Computed properties of Sr2HfO3F2 (P4/nmm)

This crystal was modelled from Sr2TiO3F2 (P4/nmm) by replacing Ti by Hf.

We optimised the atoms and lattice with plane-wave r2SCAN in our DFT code, keeping the symmetry. We then ran the hybrid HSE06 (VASP) on the result. For comparison we relaxed it with PBEsol (our DFT code) and the machine-learned potential SevenNet-l3i5.

Computing times, on virtual CPUs of a shared AMD EPYC server
Method | k-points | One run
r2SCAN (our DFT code) | 6×6×2 | 52 s on 1 CPU
PBEsol (our DFT code) | 6×6×2 | 38 s on 1 CPU
HLE17 (VASP) | 6×6×2 | not given
r2SCAN (our DFT code, second run) | 6×6×2 | 34 s on 1 CPU
HISS (our DFT code) | 4×4×1 | 1.7 min on 1 CPU
HSE06 (VASP) | 4×4×1 | not given
HSE06+BSE (VASP) | 6×6×2 | not given
SevenNet-l3i5 | n/a | under 1 s on 1 CPU
One run is the wall time to compute the 16-atom cell from scratch, at fixed geometry with those k-points, plus any analysis of its bands, orbitals and charges, which differs between methods. The time of a method with +BSE in its name includes its semilocal bands and screening, but not the run whose gap it borrows.

Property | Method and value
Band gap (eV) | r2SCAN gives 4.27, HSE06 gives 5.22, PBEsol gives 3.67
Formation energy (eV/atom) | r2SCAN gives −3.757, PBEsol gives −3.510, SevenNet-l3i5 gives −3.514
Volume per atom (Å³) | r2SCAN gives 15.43, PBEsol gives 15.20, SevenNet-l3i5 gives 15.90
Harmonic-mean electron mass (m_e) | r2SCAN gives 0.532, PBEsol gives 0.503
Harmonic-mean hole mass (m_e) | r2SCAN gives 1.61, PBEsol gives 1.61
Mean electronic permittivity | r2SCAN gives 3.02, PBEsol gives 3.26

In r2SCAN the gap is indirect; the valence edge is mainly O p. Excitons were added by the Bethe-Salpeter equation (HSE06+BSE, in VASP), on r2SCAN bands moved rigidly to the gap of HSE06. In tests, such excitons' binding energies lay 10 to 90% above those of published calculations. The ions are held still. In a polar crystal their screening weakens the real binding, at times severalfold if it is well under 1 eV. The equation's k-mesh and limited bands can put its refractive index 5% off, or 10% near the absorption edge. HSE06's gap is often 1 to 3 eV too narrow in a wide-gap crystal, and about 1 eV in a thin film, which puts the excitons too low by as much, and an index up to 15% too high. In HSE06+BSE, the lowest direct exciton's binding energy is 0.81 eV and the mean refractive index at 589 nm is 1.79. The binding energy counts from the smallest direct gap, and that exciton is dark or weak.

At 0 K, r2SCAN finds a vibration that is very soft or unstable.

The crystal is tetragonal (P4/nmm). Its primitive cell in POSCAR format:
Sr2HfO3F2
1.0
3.8909 0 0
0 3.8909 0
0 0 16.3025
O F Hf Sr
6 4 2 4
Direct
0.5 0 0.8496
0 0.5 0.1504
0 0 0.3065
0.5 0.5 0.6935
0.5 0.5 0.3065
0 0 0.6935
0 0 0
0.5 0.5 0
0.5 0 0.5539
0 0.5 0.4461
0.5 0 0.7321
0 0.5 0.2679
0.5 0 0.0899
0 0.5 0.9101
0.5 0 0.4018
0 0.5 0.5982

Hf has 5 O at 1.92 to 2.04 Å.